Relaxed structures: RbKAlF5

In RbKAlF5, every Al atom was replaced by Sc, Ga or In. Each began in the structure of RbKAlF5, and the atoms and the lattice relaxed within its symmetry.

RbKAlF5 (Pmmm), relaxed in r2SCAN+D3(BJ)-ATM (our DFT code):
{"group": "Pmmm", "cell": {"a": 3.713, "b": 5.837, "c": 6.187}, "sites": [["Al", "1d", 0.5, 0, 0.5], ["F", "1c", 0, 0, 0.5], ["F", "4v", 0.5, 0.2173, 0.2965], ["K", "1g", 0, 0.5, 0.5], ["Rb", "1a", 0, 0, 0]]}

RbKAlF5 (Pmmm), relaxed in TM (VASP):
{"group": "Pmmm", "cell": {"a": 3.713, "b": 5.811, "c": 6.153}, "sites": [["Al", "1d", 0.5, 0, 0.5], ["F", "1c", 0, 0, 0.5], ["F", "4v", 0.5, 0.2196, 0.2943], ["K", "1g", 0, 0.5, 0.5], ["Rb", "1a", 0, 0, 0]]}

RbKScF5 (Pmmm), unstable to distortion according to a learned potential, relaxed in PBEsol (our DFT code):
{"group": "Pmmm", "cell": {"a": 4.032, "b": 6.097, "c": 6.329}, "sites": [["F", "1c", 0, 0, 0.5], ["F", "4v", 0.5, 0.2311, 0.2793], ["K", "1g", 0, 0.5, 0.5], ["Rb", "1a", 0, 0, 0], ["Sc", "1d", 0.5, 0, 0.5]]}

RbKScF5 (Pmmm), unstable to distortion according to a learned potential, relaxed in TM (VASP):
{"group": "Pmmm", "cell": {"a": 4.05, "b": 5.982, "c": 6.231}, "sites": [["F", "1c", 0, 0, 0.5], ["F", "4v", 0.5, 0.2379, 0.274], ["K", "1g", 0, 0.5, 0.5], ["Rb", "1a", 0, 0, 0], ["Sc", "1d", 0.5, 0, 0.5]]}

RbKGaF5 (Pmmm), relaxed in PBEsol (our DFT code):
{"group": "Pmmm", "cell": {"a": 3.898, "b": 5.915, "c": 6.193}, "sites": [["F", "1c", 0, 0, 0.5], ["F", "4v", 0.5, 0.2251, 0.2868], ["Ga", "1d", 0.5, 0, 0.5], ["K", "1g", 0, 0.5, 0.5], ["Rb", "1a", 0, 0, 0]]}

RbKGaF5 (Pmmm), relaxed in TM (VASP):
{"group": "Pmmm", "cell": {"a": 3.905, "b": 5.819, "c": 6.116}, "sites": [["F", "1c", 0, 0, 0.5], ["F", "4v", 0.5, 0.2306, 0.2829], ["Ga", "1d", 0.5, 0, 0.5], ["K", "1g", 0, 0.5, 0.5], ["Rb", "1a", 0, 0, 0]]}

RbKInF5 (Pmmm), unstable to distortion according to a learned potential, relaxed in PBEsol (our DFT code):
{"group": "Pmmm", "cell": {"a": 4.175, "b": 6.145, "c": 6.347}, "sites": [["F", "1c", 0, 0, 0.5], ["F", "4v", 0.5, 0.2372, 0.2724], ["In", "1d", 0.5, 0, 0.5], ["K", "1g", 0, 0.5, 0.5], ["Rb", "1a", 0, 0, 0]]}

RbKInF5 (Pmmm), unstable to distortion according to a learned potential, relaxed in r2SCAN+D3(BJ)-ATM (our DFT code):
{"group": "Pmmm", "cell": {"a": 4.156, "b": 6.059, "c": 6.293}, "sites": [["F", "1c", 0, 0, 0.5], ["F", "4v", 0.5, 0.2401, 0.2713], ["In", "1d", 0.5, 0, 0.5], ["K", "1g", 0, 0.5, 0.5], ["Rb", "1a", 0, 0, 0]]}

RbKScF5 (Pmmm), held on the lattice of RbKAlF5, relaxed in r2SCAN (our DFT code):
{"group": "Pmmm", "cell": {"a": 3.719, "b": 5.878, "c": 6.225}, "sites": [["F", "1c", 0, 0, 0.5], ["F", "4v", 0.5, 0.2407, 0.2749], ["K", "1g", 0, 0.5, 0.5], ["Rb", "1a", 0, 0, 0], ["Sc", "1d", 0.5, 0, 0.5]]}

RbKScF5 (Pmmm), held on the lattice of RbKAlF5, relaxed in PBEsol (our DFT code):
{"group": "Pmmm", "cell": {"a": 3.732, "b": 5.894, "c": 6.2}, "sites": [["F", "1c", 0, 0, 0.5], ["F", "4v", 0.5, 0.2395, 0.2744], ["K", "1g", 0, 0.5, 0.5], ["Rb", "1a", 0, 0, 0], ["Sc", "1d", 0.5, 0, 0.5]]}

RbKScF5 (Pmmm), held on the lattice of RbKAlF5, relaxed in TM (VASP):
{"group": "Pmmm", "cell": {"a": 3.713, "b": 5.811, "c": 6.153}, "sites": [["F", "1c", 0, 0, 0.5], ["F", "4v", 0.5, 0.2452, 0.2706], ["K", "1g", 0, 0.5, 0.5], ["Rb", "1a", 0, 0, 0], ["Sc", "1d", 0.5, 0, 0.5]]}
